Hf9Re3MnP (P63/mmc)

The starting structure is that of Hf9Re4As (P63/mmc), with the Re on one of its sites replaced by Mn, and As replaced by P.

VASP relaxed the atoms and the lattice in PBE, with PBE PAW potentials (P, Mn_pv, Hf_pv, Re), a 520 eV cutoff, Gaussian smearing of 0.1 eV and 4×4×3 k-points along the computed cell's own vectors. The spins are collinear and spin–orbit coupling is left out, so no moment has an orbital part. An atom's moment is the part within a sphere round it, so the atoms' moments needn't add up to the cell's. In a test, such moments on V to Ni lay typically 0.2 to 0.4 μB from measured ordered moments. In a test, a search of spin orders like the one below ended with antiparallel spins for three in four known antiferromagnets, and with parallel ones for seven in eight ferromagnets.

Computing times, on virtual CPUs of a shared Intel Xeon server
Method | k-points | Work | Runs | Total CPU time
PBE (VASP) | 4×4×3 | 1 cell of 28 atoms, relaxed | 4 | 5.3 h
A total includes any relaxation, mostly from another method's geometry, and further runs for band edges, spin states, other properties or references, whose cells and meshes can differ.

The PBE formation energy is against the pure elements, each relaxed by the same method, and has no fitted corrections. In a test on known compounds, such values lay typically 0.05 eV per atom from measured enthalpies, and over 0.18 in one case of ten. It doesn't show whether the crystal is stable against other compounds.

Property | Method and value
Net spin moment of the 28-atom cell | PBE gives 1.47 μB
Formation energy | PBE gives −0.434 eV/atom
Volume | PBE gives 19.05 Å³ per atom

In PBE the state given has parallel spins, and no gap or one of under 0.1 eV. Its spins started with sizes of 4 μB on Mn. The crystal was first relaxed from a start with parallel spins, and one other pattern of signs was then tried at that geometry. The first state is the one given. The other had antiparallel spins that cancel, and lay 13 meV per atom of Mn above it. An order that wasn't tried may lie lower. The relaxation kept the symmetry of the atoms and their starting spins. Any distortions of under 0.02 Å were then averaged out.

The crystal is hexagonal (P63/mmc). Its 28-atom cell in fractional coordinates:
a, b, c = 8.492, 8.492, 8.541 Å; α, β, γ = 90°, 90°, 120°
P 0.3333 0.6667 0.25
P 0.6667 0.3333 0.75
Mn 0 0 0.5
Mn 0 0 0
Hf 0.1938 0.8062 0.4498
Hf 0.1938 0.3875 0.4498
Hf 0.6125 0.8062 0.4498
Hf 0.8062 0.1938 0.5502
Hf 0.8062 0.6125 0.5502
Hf 0.3875 0.1938 0.5502
Hf 0.8062 0.1938 0.9498
Hf 0.8062 0.6125 0.9498
Hf 0.3875 0.1938 0.9498
Hf 0.1938 0.8062 0.0502
Hf 0.1938 0.3875 0.0502
Hf 0.6125 0.8062 0.0502
Hf 0.5407 0.4593 0.25
Hf 0.5407 0.0814 0.25
Hf 0.9186 0.4593 0.25
Hf 0.4593 0.5407 0.75
Hf 0.4593 0.9186 0.75
Hf 0.0814 0.5407 0.75
Re 0.8928 0.1072 0.25
Re 0.8928 0.7855 0.25
Re 0.2145 0.1072 0.25
Re 0.1072 0.8928 0.75
Re 0.1072 0.2145 0.75
Re 0.7855 0.8928 0.75

Spin moments in μB, in the same order of atoms:
PBE: 0.00 0.00 1.24 1.24 −0.05 −0.05 −0.05 −0.05 −0.05 −0.05 −0.05 −0.05 −0.05 −0.05 −0.05 −0.05 −0.03 −0.03 −0.03 −0.03 −0.03 −0.03 0.00 0.00 0.00 0.00 0.00 0.00